Relaxed structures: WMoVSe6

One point defect at a time was put into a sheet of WMoVSe6: Se vacancy (next to 1 V and 2 W); Mo-on-Se antisite (next to 2 Mo and 1 W). The perfect cell has 27 atoms. Its lattice was held, and the atoms relaxed.

A sheet of WMoVSe6, spin-polarized, relaxed in r2SCAN:
27
Lattice="1.8721 -9.7785 0 7.5715 6.518 0 0 0 16.4131" pbc="T T F"
Se 2.521 -7.965 6.518
Se 1.897 -4.705 6.518
Se 1.273 -1.446 6.518
Se 5.033 -5.794 6.606
Se 7.54 -3.625 6.607
Se 4.409 -2.535 6.606
Se 6.916 -0.365 6.607
Se 3.785 0.725 6.606
Se 6.292 2.894 6.607
Mo 3.09 -6.166 8.21
V 5.61 -3.994 8.21
Mo 2.466 -2.907 8.21
W 8.273 -1.795 8.21
V 4.986 -0.735 8.21
Mo 1.842 0.353 8.21
W 7.649 1.464 8.21
V 4.362 2.525 8.21
W 7.025 4.724 8.21
Se 5.033 -5.794 9.813
Se 7.54 -3.625 9.812
Se 4.409 -2.535 9.813
Se 6.916 -0.365 9.812
Se 3.785 0.725 9.813
Se 6.292 2.894 9.812
Se 2.521 -7.965 9.901
Se 1.897 -4.705 9.901
Se 1.273 -1.446 9.901

A sheet of WMoVSe6, spin-polarized, relaxed in PBEsol:
27
Lattice="1.8414 -9.6179 0 7.4408 6.4098 0 0 0 16.4131" pbc="T T F"
Se 2.482 -7.834 6.509
Se 1.868 -4.628 6.509
Se 1.254 -1.422 6.509
Se 4.958 -5.698 6.6
Se 7.396 -3.569 6.594
Se 4.344 -2.492 6.6
Se 6.782 -0.363 6.594
Se 3.73 0.714 6.6
Se 6.168 2.843 6.594
Mo 3.049 -6.063 8.21
V 5.524 -3.928 8.21
Mo 2.435 -2.857 8.21
W 8.116 -1.77 8.21
V 4.911 -0.722 8.21
Mo 1.821 0.349 8.21
W 7.502 1.436 8.21
V 4.297 2.484 8.21
W 6.888 4.642 8.21
Se 4.958 -5.698 9.819
Se 7.396 -3.569 9.825
Se 4.344 -2.492 9.819
Se 6.782 -0.363 9.825
Se 3.73 0.714 9.819
Se 6.168 2.843 9.825
Se 2.482 -7.834 9.91
Se 1.868 -4.628 9.91
Se 1.254 -1.422 9.91

A sheet of WMoVSe6, spin-polarized, relaxed in HSE06:
27
Lattice="1.8533 -9.6801 0 7.524 6.4579 0 0 0 16.4131" pbc="T T F"
Se 2.503 -7.883 6.521
Se 1.885 -4.657 6.521
Se 1.267 -1.43 6.521
Se 4.989 -5.735 6.607
Se 7.49 -3.583 6.608
Se 4.372 -2.508 6.607
Se 6.872 -0.357 6.608
Se 3.754 0.719 6.607
Se 6.255 2.87 6.608
Mo 3.064 -6.103 8.21
V 5.562 -3.953 8.21
Mo 2.446 -2.877 8.21
W 8.223 -1.771 8.21
V 4.944 -0.726 8.21
Mo 1.828 0.35 8.21
W 7.605 1.456 8.21
V 4.326 2.501 8.21
W 6.987 4.683 8.21
Se 4.989 -5.735 9.813
Se 7.49 -3.583 9.811
Se 4.372 -2.508 9.813
Se 6.872 -0.357 9.811
Se 3.754 0.719 9.813
Se 6.255 2.87 9.811
Se 2.503 -7.883 9.898
Se 1.885 -4.657 9.898
Se 1.267 -1.43 9.898

A neutral Se vacancy (next to 1 V and 2 W) in a sheet of WMoVSe6, 27-atom cell, spin-polarized, relaxed in r2SCAN:
26
Lattice="1.8721 -9.7785 0 7.5715 6.518 0 0 0 16.4131" pbc="T T F"
Se 2.519 -7.965 6.497
Se 1.853 -4.668 6.504
Se 1.246 -1.497 6.504
Se 5.082 -5.8 6.599
Se 7.574 -3.708 6.615
Se 4.43 -2.531 6.631
Se 6.917 -0.276 6.615
Se 3.829 0.748 6.599
Mo 3.09 -6.152 8.183
V 5.632 -4.026 8.213
Mo 2.454 -2.909 8.214
W 8.267 -1.796 8.183
V 4.995 -0.697 8.213
Mo 1.847 0.339 8.183
W 7.676 1.519 8.252
V 4.276 2.508 8.277
W 7.07 4.683 8.252
Se 4.994 -5.781 9.849
Se 7.556 -3.63 9.807
Se 4.424 -2.532 9.794
Se 6.929 -0.355 9.807
Se 3.754 0.698 9.849
Se 6.255 2.887 9.763
Se 2.512 -7.967 9.855
Se 1.901 -4.719 9.913
Se 1.271 -1.431 9.913

A neutral Se vacancy (next to 1 V and 2 W) in a sheet of WMoVSe6, 27-atom cell, spin-polarized, relaxed in PBEsol:
26
Lattice="1.8414 -9.6179 0 7.4408 6.4098 0 0 0 16.4131" pbc="T T F"
Se 2.476 -7.835 6.483
Se 1.812 -4.594 6.504
Se 1.215 -1.474 6.504
Se 5.015 -5.713 6.601
Se 7.427 -3.649 6.596
Se 4.363 -2.488 6.624
Se 6.781 -0.278 6.596
Se 3.778 0.749 6.601
Mo 3.05 -6.056 8.179
V 5.551 -3.958 8.214
Mo 2.425 -2.859 8.212
W 8.104 -1.772 8.18
V 4.925 -0.684 8.214
Mo 1.825 0.342 8.179
W 7.496 1.491 8.249
W 6.903 4.589 8.249
V 4.271 2.479 8.27
Se 4.929 -5.702 9.838
Se 7.413 -3.575 9.821
Se 4.357 -2.489 9.799
Se 6.796 -0.351 9.821
Se 3.702 0.707 9.838
Se 6.139 2.837 9.833
Se 2.471 -7.836 9.863
Se 1.864 -4.645 9.908
Se 1.244 -1.407 9.908

A neutral Se vacancy (next to 1 V and 2 W) in a sheet of WMoVSe6, 27-atom cell, spin-polarized, relaxed in HSE06:
26
Lattice="1.8533 -9.6801 0 7.524 6.4579 0 0 0 16.4131" pbc="T T F"
Se 2.517 -7.881 6.515
Se 1.857 -4.626 6.498
Se 1.253 -1.469 6.498
Se 5.033 -5.742 6.594
Se 7.527 -3.651 6.611
Se 4.389 -2.505 6.625
Se 6.882 -0.281 6.611
Se 3.792 0.741 6.594
Mo 3.062 -6.073 8.191
V 5.585 -3.978 8.207
Mo 2.423 -2.881 8.212
W 8.225 -1.77 8.183
V 4.956 -0.694 8.207
Mo 1.838 0.321 8.191
W 7.656 1.487 8.247
W 7.047 4.673 8.247
V 4.154 2.468 8.304
Se 6.213 2.862 9.708
Se 7.511 -3.581 9.807
Se 4.385 -2.505 9.788
Se 6.892 -0.352 9.807
Se 2.502 -7.883 9.854
Se 4.939 -5.695 9.871
Se 1.889 -4.668 9.92
Se 1.267 -1.418 9.92
Se 3.722 0.663 9.871

A neutral Mo-on-Se antisite (next to 2 Mo and 1 W) in a sheet of WMoVSe6, 27-atom cell, spin-polarized, relaxed in r2SCAN (doubtful):
27
Lattice="1.8721 -9.7785 0 7.5715 6.518 0 0 0 16.4131" pbc="T T F"
Se 2.504 -7.968 6.394
Se 1.775 -4.66 6.483
Se 1.176 -1.533 6.483
Se 5.078 -5.78 6.581
Se 4.408 -2.535 6.637
Se 3.832 0.728 6.581
Se 6.219 2.88 6.612
Se 7.526 -3.573 6.667
Se 6.922 -0.419 6.667
Mo 3.084 -6.134 8.063
Mo 1.848 0.32 8.063
V 5.597 -4.001 8.245
Mo 2.456 -2.909 8.206
V 4.971 -0.733 8.245
W 7.543 1.449 8.223
V 4.372 2.526 8.249
W 6.92 4.699 8.223
W 8.41 -1.769 8.285
Mo 3.168 -7.841 9.841
Se 1.854 -4.777 9.846
Se 4.372 -2.542 9.839
Se 1.206 -1.395 9.846
Se 4.936 -5.877 9.893
Se 7.581 -3.578 9.868
Se 6.972 -0.394 9.868
Se 3.664 0.766 9.893
Se 6.246 2.885 9.859

A neutral Mo-on-Se antisite (next to 2 Mo and 1 W) in a sheet of WMoVSe6, 27-atom cell, spin-polarized, relaxed in PBEsol:
27
Lattice="1.8414 -9.6179 0 7.4408 6.4098 0 0 0 16.4131" pbc="T T F"
Se 2.457 -7.838 6.39
Se 1.743 -4.579 6.474
Se 1.156 -1.513 6.474
Se 5.008 -5.68 6.561
Se 3.784 0.716 6.561
Se 6.099 2.829 6.601
Se 7.376 -3.511 6.661
Se 4.344 -2.492 6.651
Se 6.785 -0.425 6.661
Mo 3.048 -6.025 8.055
Mo 1.835 0.313 8.055
V 5.513 -3.955 8.249
Mo 2.414 -2.861 8.214
V 4.889 -0.7 8.249
W 7.403 1.418 8.226
V 4.294 2.484 8.244
W 6.789 4.623 8.226
W 8.257 -1.743 8.295
Mo 3.122 -7.711 9.837
Se 4.312 -2.498 9.84
Se 4.879 -5.765 9.887
Se 1.828 -4.712 9.862
Se 7.419 -3.532 9.881
Se 1.186 -1.358 9.862
Se 6.818 -0.389 9.881
Se 3.632 0.747 9.887
Se 6.12 2.833 9.871
